Crystal record: Sr8Co3IrAg4N4 (I4/mmm)

This crystal was built from Sr2CoAgN (P4/mmm) by replacing 25% of the Co by Ir in an ordered pattern.

r2SCAN: meta-GGA DFT (our DFT code), gave the structure
HSE06: hybrid DFT (our DFT code), relaxed for itself
PBEsol: plane-wave DFT (our DFT code), relaxed for itself

Computing times, on virtual CPUs of a shared AMD EPYC server
Method | k-points | One run
r2SCAN (our DFT code) | 5×5×5 | 80 s on 2 CPUs
r2SCAN (VASP) | 5×5×5 | not given
PBEsol (our DFT code) | 5×5×5 | 83 s on 1 CPU
TASK (VASP) | 5×5×5 | not given
r2SCAN (our DFT code, second run) | 5×5×5 | 82 s on 4 CPUs
HSE06 (our DFT code) | 5×5×5 | 56 s on 16 CPUs
HISS (our DFT code) | 5×5×5 | 66 s on 16 CPUs
One run is the wall time to compute the 20-atom cell from scratch, at fixed geometry with those k-points, plus any analysis of its bands, orbitals and charges, which differs between methods.

The properties listed below are for a state with no moment on Co. HSE06 tends to make a metal's bands too wide and its moments too large, so a GGA is often nearer to measurement. The density of states is a broadened average over interpolated bands, and can be 20% or more from the value at the Fermi level itself.

The crystal is tetragonal (I4/mmm). Its primitive cell in fractional coordinates:
a, b, c = 7.688, 7.688, 9.003 Å; α, β, γ = 115.28°, 115.28°, 90°
N 0.1335 0.1335 0.267
N 0.3773 0.3773 0.7547
N 0.6227 0.6227 0.2453
N 0.8665 0.8665 0.733
Ir 0 0 0
Co 0.2547 0.2547 0.5094
Co 0.5 0.5 0
Co 0.7453 0.7453 0.4906
Sr 0.3759 0.8745 0.2505
Sr 0.6241 0.1255 0.7495
Sr 0.8745 0.3759 0.2505
Sr 0.1255 0.6241 0.7495
Sr 0.8745 0.8745 0.2505
Sr 0.1255 0.1255 0.7495
Sr 0.3759 0.3759 0.2505
Sr 0.6241 0.6241 0.7495
Ag 0 0.5 0
Ag 0.25 0.75 0.5
Ag 0.5 0 0
Ag 0.75 0.25 0.5

At 0 K, PBEsol finds no imaginary vibration at the zone centre. Its r2SCAN energy of mixing from Sr2CoAgN and Sr2IrAgN in the P4/mmm structure is −4 meV/atom.

Method | Formation energy (eV/atom) | Volume per atom (Å³) | Bulk modulus (GPa) | Density of states within 0.4 eV of E_F (states/eV per atom)
r2SCAN | −0.453 | 21.21 | n/a | 0.42
HSE06 | −0.280 | 21.35 | n/a | 0.38
PBEsol | −0.471 | 20.59 | 72 | 0.44

It has no band gap in r2SCAN. It has none in HSE06 or HISS either. The machine-learned potential MACE-MPA-0 disagrees on the bulk modulus, giving 53 GPa.